Relaxed structures: Al

Biaxial strain was applied to pure Al in the (001) plane. Positive strain is tensile. The atoms and the rest of the lattice relaxed, so that the only stress is the imposed one.

Al (Fm-3m), -1% biaxial strain in the (001) plane, relaxed in PBEsol:
{"group": "I4/mmm", "cell": {"a": 2.81, "c": 4.034}, "sites": [["Al", "2a", 0, 0, 0]]}

Al (Fm-3m), +1% biaxial strain in the (001) plane, relaxed in PBEsol:
{"group": "I4/mmm", "cell": {"a": 2.867, "c": 3.999}, "sites": [["Al", "2a", 0, 0, 0]]}

Al (Fm-3m), +2% biaxial strain in the (001) plane, relaxed in PBEsol:
{"group": "I4/mmm", "cell": {"a": 2.896, "c": 3.965}, "sites": [["Al", "2a", 0, 0, 0]]}

Al (Fm-3m), +2% biaxial strain in the (001) plane, other dimensions held, relaxed in PBEsol:
{"group": "I4/mmm", "cell": {"a": 2.896, "c": 4.015}, "sites": [["Al", "2a", 0, 0, 0]]}
